Tetragonal MoAl4 from first principles

The starting structure is a calculated one from the Alexandria database (agm003193235).

How was it computed?
The geometry is from r2SCAN (our DFT code, 500 eV cutoff) under symmetry constraints. Values from the hybrid HSE06 (our DFT code) follow a separate relaxation.

Computing times, on virtual CPUs of a shared AMD EPYC server
Method | k-points | One run
r2SCAN (our DFT code) | 12×12×12 | 53 s on 1 CPU
r2SCAN (VASP) | 12×12×12 | not given
r2SCAN+SOC (our DFT code) | 12×12×12 | 99 s on 1 CPU
HSE06 (our DFT code) | 10×10×10 | 31 s on 6 CPUs
HISS+SOC (our DFT code) | 10×10×10 | 85 s on 16 CPUs
PBEsol+DMFT (w2dynamics) | 12×12×12 | not given
One run is the wall time to compute the 5-atom cell from scratch, at fixed geometry with those k-points, plus any analysis of its bands, orbitals and charges, which differs between methods. DMFT's k-points and times are for primitive cells, which can have fewer atoms, and one run covers its bands and all the iterations of its loop.

The plasma energy is the unscreened one, from the bands' slopes on the Fermi surface, which was sampled on a fine grid of its own, and not on the k-mesh. It is not the plasmon's energy, which is shifted by transitions between bands. Among metals that have been measured, Drude fits to optical data mostly come within 10% of such values for simple and noble metals. They are up to about 40% lower for transition metals and their compounds, and lower still for strongly correlated ones. The mean over directions is a root mean square. The product ρλ of resistivity and mean free path follows from the Fermi surface alone, which was sampled on a fine grid of its own, and not on the k-mesh. It assumes one mean free path λ for all electrons, and gives neither ρ nor λ by itself. The smaller it is, the less resistivity a thin film's or wire's surfaces add. As a guide to real films it is rough: among metals that have been measured, fits to resistivity against thickness match it for some, and are larger for most, at times tenfold. The mean over directions is a harmonic one. HSE06 tends to make a metal's bands too wide and its moments too large, so a GGA is often nearer to measurement.

Where are the atoms?
The crystal is tetragonal (I4/m). Its primitive cell in extended XYZ format, in Å:
5
Lattice="-3.278 3.278 1.7538 3.278 -3.278 1.7538 3.278 3.278 -1.7538" pbc="T T T"
Al 2.586 1.336 0
Al 0.692 1.942 1.754
Al 1.336 3.97 0
Al 1.942 -0.692 1.754
Mo 0 0 0

What does the calculation predict?
Method | Formation energy (eV/atom) | Volume per atom (Å³) | Drude plasma energy (mean over directions), in eV | Resistivity times mean free path, ρλ (mean over directions), in 10⁻¹⁶ Ω m²
r2SCAN | −0.247 | 15.08 | 2.69 | 21.9
HSE06 | −0.249 | 15.09 | n/a | n/a

It has no band gap in r2SCAN. It has none in HSE06 or HISS+SOC either. The force field EAM has no result, as it relaxes the crystal to another structure. Dynamical mean-field theory (PBEsol+DMFT in w2dynamics; U = 3.2 eV and J = 0.53 eV on Mo d) describes the paramagnet at 600 K. Such results depend on U and J. The paramagnet is a Fermi liquid. It has a mass enhancement of 1.1 and no large unscreened d moment.

What is known of its stability?
At 0 K, PBEsol in our DFT code finds it unstable against strain.